Tetragonal Sr2GaAuN from first principles

Sr2GaAuN was built from Sr2RhAuN (P4/mmm) by replacing Rh by Ga.

Method
r2SCAN: meta-GGA DFT (our DFT code), gave the structure
PBEsol: plane-wave DFT (our DFT code), relaxed for itself

Computing times, on virtual CPUs of a shared Intel Xeon server
Method | k-points | One run
r2SCAN (our DFT code) | 7×7×10 | 66 s on 1 CPU
PBEsol (our DFT code) | 7×7×10 | 44 s on 1 CPU
r2SCAN+SOC (our DFT code) | 7×7×10 | 2.4 min on 1 CPU
SCAN+rVV10 (VASP) | 7×7×10 | not given
HSE06 (our DFT code) | 6×6×8 | 2 min on 4 CPUs
One run is the wall time to compute the 5-atom cell from scratch, at fixed geometry with those k-points, plus any analysis of its bands, orbitals and charges, which differs between methods.

A machine-learned potential finds that this structure, once disturbed, distorts and gains at least 94 meV per atom. The plasma energy is the unscreened one, from the bands' slopes on the Fermi surface, which was sampled on a fine grid of its own, and not on the k-mesh. It is not the plasmon's energy, which is shifted by transitions between bands. Among metals that have been measured, Drude fits to optical data mostly come within 10% of such values for simple and noble metals. They are up to about 40% lower for transition metals and their compounds, and lower still for strongly correlated ones. The mean over directions is a root mean square. Spin-orbit coupling can matter with Au: in tests on metals with 5d elements, it lowered the plasma energy by 5% typically and 17% at most. The product ρλ of resistivity and mean free path follows from the Fermi surface alone, which was sampled on a fine grid of its own, and not on the k-mesh. It assumes one mean free path λ for all electrons, and gives neither ρ nor λ by itself. The smaller it is, the less resistivity a thin film's or wire's surfaces add. As a guide to real films it is rough: among metals that have been measured, fits to resistivity against thickness match it for some, and are larger for most, at times tenfold. The mean over directions is a harmonic one. Spin-orbit coupling can matter with Au: in tests on W and Pt, it raised ρλ by 10 to 25%.

Structure
The crystal is tetragonal (P4/mmm). Its primitive cell in extended XYZ format, in Å:
5
Lattice="5.2904 0 0 0 5.2904 0 0 0 4.0271" pbc="T T T"
N 0 0 2.014
Sr 0 2.645 2.014
Sr 2.645 0 2.014
Ga 0 0 0
Au 2.645 2.645 0

Stability
At 0 K, PBEsol finds a vibration that is very soft or unstable.

Properties
Method | Formation energy (eV/atom) | Volume per atom (Å³) | Drude plasma energy (mean over directions), in eV | Resistivity times mean free path, ρλ (mean over directions), in 10⁻¹⁶ Ω m²
r2SCAN | −0.556 | 22.54 | 4.44 | 15.9
PBEsol | −0.508 | 21.86 | 4.43 | 15.5

It has no band gap in r2SCAN. It has none in HSE06 either.